Crystal record: Na2YBiSe4 (P2/m)

Na2YBiSe4 was derived from Na2AcBiSe4 (P2/m) by replacing Ac by Y.

Our DFT code relaxed the cell in HSE06, with our DFT code's soft PAW datasets, plane waves to 590 eV, Gaussian smearing of 0.02 eV, and energies, forces and stresses corrected to twice the k-points along each axis by r2SCAN's change. A copy was also relaxed with r2SCAN (our DFT code) and r2SCAN+SOC (our DFT code).

Computing times, on virtual CPUs of a shared AMD EPYC server
Method | k-points | One run
HSE06 (our DFT code) | 2×4×2 | 1.9 min on 1 CPU
r2SCAN (our DFT code) | 4×6×4 | 84 s on 1 CPU
r2SCAN+SOC (our DFT code) | 4×6×4 | 91 s on 2 CPUs
B3PW91 (VASP) | 2×4×2 | not given
One run is the wall time to compute the 8-atom cell from scratch, at fixed geometry with those k-points, plus any analysis of its bands, orbitals and charges, which differs between methods. Semilocal runs correct the energies, forces and stresses of HSE06 (our DFT code) and B3PW91 (VASP) for a coarse k-mesh, and a single run's time leaves them out.

The HSE06 k-mesh is coarse, which can put its gap about 0.05 eV off.

Band gap (eV): HSE06 gives 2.29, r2SCAN gives 2.05, r2SCAN+SOC gives 1.59
Formation energy (eV/atom): HSE06 gives −1.362, r2SCAN gives −1.426, r2SCAN+SOC gives −1.385
Volume per atom (Å³): HSE06 gives 26.34, r2SCAN gives 26.29, r2SCAN+SOC gives 26.35
Harmonic-mean hole mass (m_e): r2SCAN gives 0.47, r2SCAN+SOC gives 0.47

In HSE06 the gap is indirect.

At 0 K, HSE06 finds no imaginary vibration at the zone centre, though SOGGA11 in the program VASP finds it unstable, with imaginary vibration at the zone centre (down to 90i cm⁻¹).

{"space_group": "P2/m (No. 10)", "abc_angstrom": [7.239, 4.158, 7.4], "angles": [90, 108.92, 90], "sites": [["Na", "1a", 0, 0, 0], ["Na", "1e", 0.5, 0.5, 0], ["Se", "2m", 0.2508, 0, 0.7346], ["Se", "2n", 0.2614, 0.5, 0.2698], ["Bi", "1f", 0, 0.5, 0.5], ["Y", "1g", 0.5, 0, 0.5]]}

Na has 6 Se at 3.02 to 3.08 Å; Y has 6 Se at 2.88 Å; Bi has 6 Se at 2.93 Å.